Relaxed structures: BaTa2O6

Biaxial strain was applied to BaTa2O6 in the (0001) plane. Positive strain is tensile. Indices refer to the conventional cell of the ordered crystal (P-31m). The atoms and the rest of the lattice relaxed, so that the only stress is the imposed one.

BaTa2O6 (P-31m), relaxed in BLYP (SIESTA):
{"group": "P-31m", "cell": {"a": 5.435, "c": 5.736}, "sites": [["Ba", "1a", 0, 0, 0], ["O", "6k", 0, 0.3947, 0.303], ["Ta", "2d", "1/3", "2/3", 0.5]]}

BaTa2O6 (P-31m), -0.8% biaxial strain in the (0001) plane, relaxed in r2SCAN (VASP):
{"group": "P-31m", "cell": {"a": 5.318, "c": 5.724}, "sites": [["Ba", "1a", 0, 0, 0], ["O", "6k", 0, 0.392, 0.3036], ["Ta", "2d", "1/3", "2/3", 0.5]]}

BaTa2O6 (P-31m), -0.8% biaxial strain in the (0001) plane, relaxed in PBEsol (VASP):
{"group": "P-31m", "cell": {"a": 5.297, "c": 5.677}, "sites": [["Ba", "1a", 0, 0, 0], ["O", "6k", 0, 0.3898, 0.3019], ["Ta", "2d", "1/3", "2/3", 0.5]]}

BaTa2O6 (P-31m), -0.8% biaxial strain in the (0001) plane, relaxed in BLYP (SIESTA):
{"group": "P-31m", "cell": {"a": 5.391, "c": 5.788}, "sites": [["Ba", "1a", 0, 0, 0], ["O", "6k", 0, 0.3926, 0.304], ["Ta", "2d", "1/3", "2/3", 0.5]]}

BaTa2O6 (P-31m), +0.8% biaxial strain in the (0001) plane, relaxed in r2SCAN (VASP):
{"group": "P-31m", "cell": {"a": 5.404, "c": 5.626}, "sites": [["Ba", "1a", 0, 0, 0], ["O", "6k", 0, 0.3963, 0.3019], ["Ta", "2d", "1/3", "2/3", 0.5]]}

BaTa2O6 (P-31m), +0.8% biaxial strain in the (0001) plane, relaxed in PBEsol (VASP):
{"group": "P-31m", "cell": {"a": 5.383, "c": 5.576}, "sites": [["Ba", "1a", 0, 0, 0], ["O", "6k", 0, 0.3942, 0.3], ["Ta", "2d", "1/3", "2/3", 0.5]]}

BaTa2O6 (P-31m), +0.8% biaxial strain in the (0001) plane, relaxed in BLYP (SIESTA):
{"group": "P-31m", "cell": {"a": 5.478, "c": 5.684}, "sites": [["Ba", "1a", 0, 0, 0], ["O", "6k", 0, 0.3966, 0.3021], ["Ta", "2d", "1/3", "2/3", 0.5]]}

BaTa2O6 (P-31m), +1.6% biaxial strain in the (0001) plane, relaxed in r2SCAN (VASP):
{"group": "P-31m", "cell": {"a": 5.447, "c": 5.578}, "sites": [["Ba", "1a", 0, 0, 0], ["O", "6k", 0, 0.3981, 0.301], ["Ta", "2d", "1/3", "2/3", 0.5]]}

BaTa2O6 (P-31m), +1.6% biaxial strain in the (0001) plane, relaxed in PBEsol (VASP):
{"group": "P-31m", "cell": {"a": 5.425, "c": 5.528}, "sites": [["Ba", "1a", 0, 0, 0], ["O", "6k", 0, 0.3961, 0.2992], ["Ta", "2d", "1/3", "2/3", 0.5]]}

BaTa2O6 (P-31m), +1.6% biaxial strain in the (0001) plane, relaxed in BLYP (SIESTA):
{"group": "P-31m", "cell": {"a": 5.521, "c": 5.634}, "sites": [["Ba", "1a", 0, 0, 0], ["O", "6k", 0, 0.3982, 0.3012], ["Ta", "2d", "1/3", "2/3", 0.5]]}

BaTa2O6 (P-31m), +1.6% biaxial strain in the (0001) plane, other dimensions held, relaxed in r2SCAN (VASP):
{"group": "P-31m", "cell": {"a": 5.447, "c": 5.675}, "sites": [["Ba", "1a", 0, 0, 0], ["O", "6k", 0, 0.3973, 0.3042], ["Ta", "2d", "1/3", "2/3", 0.5]]}

BaTa2O6 (P-31m), +1.6% biaxial strain in the (0001) plane, other dimensions held, relaxed in PBEsol (VASP):
{"group": "P-31m", "cell": {"a": 5.425, "c": 5.626}, "sites": [["Ba", "1a", 0, 0, 0], ["O", "6k", 0, 0.395, 0.3026], ["Ta", "2d", "1/3", "2/3", 0.5]]}

BaTa2O6 (P-31m), +1.6% biaxial strain in the (0001) plane, other dimensions held, relaxed in BLYP (SIESTA):
{"group": "P-31m", "cell": {"a": 5.521, "c": 5.737}, "sites": [["Ba", "1a", 0, 0, 0], ["O", "6k", 0, 0.3976, 0.3044], ["Ta", "2d", "1/3", "2/3", 0.5]]}
